Computed properties of KMnO2 (I-42d)

This crystal was built from KCoO2 (I-4) by replacing Co by Mn.

VASP relaxed the cell in PBE, with PBE PAW potentials (O, K_sv, Mn_pv), a 520 eV cutoff, Gaussian smearing of 0.1 eV. A copy was also relaxed with the machine-learned potential PET-OMat-S.

Computing times, on virtual CPUs of a shared server
Method | k-points | One run
PBE (VASP) | 10×10×10 | 2.4 min on 8 CPUs
PET-OMat-S | n/a | under 1 s on 1 CPU
One run is the wall time to compute the 8-atom cell from scratch, at fixed geometry with those k-points, plus any analysis of its bands, orbitals and charges, which differs between methods.

The density of states is a broadened average over interpolated bands, and can be 20% or more from the value at the Fermi level itself. The orbitals' densities at the program's own Fermi level add up to more than the PBE density of states. Two such values in three are over 10% too low, and some by half. PBE often misses the gap of magnetic compounds like this one. The formation energy's elemental references include antiferromagnetic fcc Mn. Bulk KMnO2 was computed with one antiparallel order, which can lower its symmetry. At its relaxed geometry under PBE, the parallel order ends about 140 meV per magnetic atom higher, and no other order was tried.

The crystal is tetragonal (I-42d). Its primitive cell in JSON:
{"lattice_angstrom": [[-2.9785, 2.9785, -3.3998], [2.9785, -2.9785, -3.3998], [-2.9785, -2.9785, 3.3998]], "species": ["O", "O", "O", "O", "K", "K", "Mn", "Mn"], "fractional": [[0.7525, 0.875, 0.3775], [0.4975, 0.375, 0.6225], [0.625, 0.2475, 0.1225], [0.125, 0.5025, 0.8775], [0.25, 0.75, 0.5], [0.0, 0.0, 0.0], [0.5, 0.5, 0.0], [0.75, 0.25, 0.5]]}

Property | PBE | PET-OMat-S
Formation energy (eV/atom) | −1.628 | n/a
Volume per atom (Å³) | 15.08 | 15.92
Bulk modulus (GPa) | n/a | 46
Density of states at E_F (states/eV per atom) | 0.25 | n/a

It has no band gap in PBE, and the states at the Fermi level are mainly Mn d and O p.

At 0 K, PET-OMat-S finds no imaginary vibration in a supercell of 64 atoms.